Relaxed structures: SiSn

The crystal structure of SiSn was changed from P3m1 to zinc blende, wurtzite or rocksalt. The composition was held, and the atoms and the lattice relaxed within each structure's symmetry.

SiSn (Fm-3m), relaxed in LDA (SIESTA):
{"group": "Fm-3m", "cell": {"a": 5.581}, "sites": [["Si", "4b", 0, 0, 0.5], ["Sn", "4a", 0, 0, 0]]}
